Trigonal H4GeNI3 from first principles

This crystal was built from H4GeNCl3 (R3) by replacing Cl by I.

HSE06+D3: hybrid DFT (VASP), gave the structure
r2SCAN+D3(BJ): meta-GGA DFT (VASP), relaxed for itself
SevenNet-0+D3(BJ): machine-learned potential, relaxed for itself

Computing times, on virtual CPUs of a shared Intel Xeon server
Method | k-points | One run
HSE06+D3 (VASP) | 3×3×3 | 6.2 min on 1 CPU
r2SCAN+D3(BJ) (VASP) | 5×5×5 | 3 min on 1 CPU
OFR2 (VASP) | 5×5×5 | 23 min on 1 CPU
r2SCAN+rVV10 (VASP) | 5×5×5 | 3.3 min on 2 CPUs
HSE06+BSE (VASP) | 6×6×6 | 42 min on 16 CPUs
SevenNet-0+D3(BJ) | n/a | under 1 s on 1 CPU
One run is the wall time to compute the 9-atom cell from scratch, at fixed geometry with those k-points, plus any analysis of its bands, orbitals and charges, which differs between methods. Semilocal runs correct the energies, forces and stresses of HSE06+D3 (VASP) for a coarse k-mesh, and a single run's time leaves them out. The time of a method with +BSE in its name includes its semilocal bands and screening, but not the run whose gap it borrows.

A machine-learned potential finds that this structure, once disturbed, distorts and gains at least 20 meV per atom. Spin-orbit coupling is left out of the properties listed below, though the crystal holds I. The formation energy's elemental references include the I2 molecule. Optical values are for the mean permittivity over polarisations, from direct transitions, broadened by 0.1 eV or more, and lack excitons, local fields and phonons. They have a k-mesh of their own (8×8×8), which can leave them a few per cent off. For HSE06+D3 they come from its own bands, often on a coarser mesh. The onset of absorption is not the band gap. In tests on known crystals, it was typically 23% too low in PBEsol and 8% too low in r2SCAN, but 9% too high with the hybrid HSE06. HSE06+D3 (VASP): In tests on layered crystals, this functional mostly had a layer's own lattice within 1%, but put the layers 2 to 3% too far apart. The HSE06+D3 k-mesh is coarse, which can put its gap about 0.05 eV off.

The crystal is trigonal, R3 (No. 146, hexagonal axes), with a = 8.071 Å, c = 11.969 Å. Its sites are H 3a (0, 0, 0.0787), 9b (0.5486, 0.2099, 0.2987); N 3a (0, 0, 0.9932); I 9b (0.1153, 0.3354, 0.2540); Ge 3a (0, 0, 0.4721).

Band gap (eV): HSE06+D3 gives 2.23, r2SCAN+D3(BJ) gives 1.11
Formation energy (eV/atom): r2SCAN+D3(BJ) gives −0.537, SevenNet-0+D3(BJ) gives −0.621
Volume per atom (Å³): HSE06+D3 gives 25.01, r2SCAN+D3(BJ) gives 23.19, SevenNet-0+D3(BJ) gives 21.35
Onset of strong absorption (10 per μm), in eV: HSE06+D3 gives 2.85, r2SCAN+D3(BJ) gives 1.89

In HSE06+D3 the gap is nearly direct. In Quantum ESPRESSO, rev-vdW-DF2 gives a band gap of 1.22 eV (while in VASP it gives 1.00 eV).

At 0 K, rev-vdW-DF2 in the program VASP finds no imaginary vibration at the zone centre, though SevenNet-0+D3(BJ) finds it unstable, with imaginary vibration at the zone centre (down to 112i cm⁻¹).